Relaxed structures: Mg3Sb

In Mg3Sb, every Sb atom was replaced by P, Sn or Bi. Each began in the structure of Mg3Sb, and the atoms and the lattice relaxed within its symmetry.

Mg3Sb (Pm-3m), relaxed in r2SCAN (VASP):
{"group": "Pm-3m", "cell": {"a": 4.471}, "sites": [["Mg", "3c", 0, 0.5, 0.5], ["Sb", "1a", 0, 0, 0]]}

Mg3Sb (Pm-3m), relaxed in PBEsol (VASP):
{"group": "Pm-3m", "cell": {"a": 4.471}, "sites": [["Mg", "3c", 0, 0.5, 0.5], ["Sb", "1a", 0, 0, 0]]}

Mg3Sb (Pm-3m), relaxed in LDA (Quantum ESPRESSO):
{"group": "Pm-3m", "cell": {"a": 4.414}, "sites": [["Mg", "3c", 0, 0.5, 0.5], ["Sb", "1a", 0, 0, 0]]}

Mg3Sb (Pm-3m), relaxed in rSCAN (VASP):
{"group": "Pm-3m", "cell": {"a": 4.474}, "sites": [["Mg", "3c", 0, 0.5, 0.5], ["Sb", "1a", 0, 0, 0]]}

Mg3P (Pm-3m), unstable to distortion according to a learned potential, relaxed in PBEsol (VASP):
{"group": "Pm-3m", "cell": {"a": 4.209}, "sites": [["Mg", "3c", 0, 0.5, 0.5], ["P", "1a", 0, 0, 0]]}

Mg3P (Pm-3m), unstable to distortion according to a learned potential, relaxed in LDA (Quantum ESPRESSO):
{"group": "Pm-3m", "cell": {"a": 4.157}, "sites": [["Mg", "3c", 0, 0.5, 0.5], ["P", "1a", 0, 0, 0]]}

Mg3P (Pm-3m), unstable to distortion according to a learned potential, relaxed in rSCAN (VASP):
{"group": "Pm-3m", "cell": {"a": 4.204}, "sites": [["Mg", "3c", 0, 0.5, 0.5], ["P", "1a", 0, 0, 0]]}

Mg3Sn (Pm-3m), relaxed in r2SCAN (VASP):
{"group": "Pm-3m", "cell": {"a": 4.447}, "sites": [["Mg", "3c", 0, 0.5, 0.5], ["Sn", "1a", 0, 0, 0]]}

Mg3Sn (Pm-3m), relaxed in rSCAN (VASP):
{"group": "Pm-3m", "cell": {"a": 4.453}, "sites": [["Mg", "3c", 0, 0.5, 0.5], ["Sn", "1a", 0, 0, 0]]}

Mg3Bi (Pm-3m), relaxed in r2SCAN (VASP):
{"group": "Pm-3m", "cell": {"a": 4.573}, "sites": [["Bi", "1a", 0, 0, 0], ["Mg", "3c", 0, 0.5, 0.5]]}

Mg3Bi (Pm-3m), relaxed in rSCAN (VASP):
{"group": "Pm-3m", "cell": {"a": 4.585}, "sites": [["Bi", "1a", 0, 0, 0], ["Mg", "3c", 0, 0.5, 0.5]]}

Mg3Bi (Pm-3m), relaxed in LDA (SIESTA):
{"group": "Pm-3m", "cell": {"a": 4.523}, "sites": [["Bi", "1a", 0, 0, 0], ["Mg", "3c", 0, 0.5, 0.5]]}

Mg3Bi (Pm-3m), held on the lattice of Mg3Sb, relaxed in r2SCAN (VASP):
{"group": "Pm-3m", "cell": {"a": 4.471}, "sites": [["Bi", "1a", 0, 0, 0], ["Mg", "3c", 0, 0.5, 0.5]]}

Mg3Bi (Pm-3m), held on the lattice of Mg3Sb, relaxed in PBEsol (VASP):
{"group": "Pm-3m", "cell": {"a": 4.471}, "sites": [["Bi", "1a", 0, 0, 0], ["Mg", "3c", 0, 0.5, 0.5]]}

Mg3Bi (Pm-3m), held on the lattice of Mg3Sb, relaxed in rSCAN (VASP):
{"group": "Pm-3m", "cell": {"a": 4.474}, "sites": [["Bi", "1a", 0, 0, 0], ["Mg", "3c", 0, 0.5, 0.5]]}

Mg3Bi (Pm-3m), held on the lattice of Mg3Sb, relaxed in LDA (SIESTA):
{"group": "Pm-3m", "cell": {"a": 4.434}, "sites": [["Bi", "1a", 0, 0, 0], ["Mg", "3c", 0, 0.5, 0.5]]}
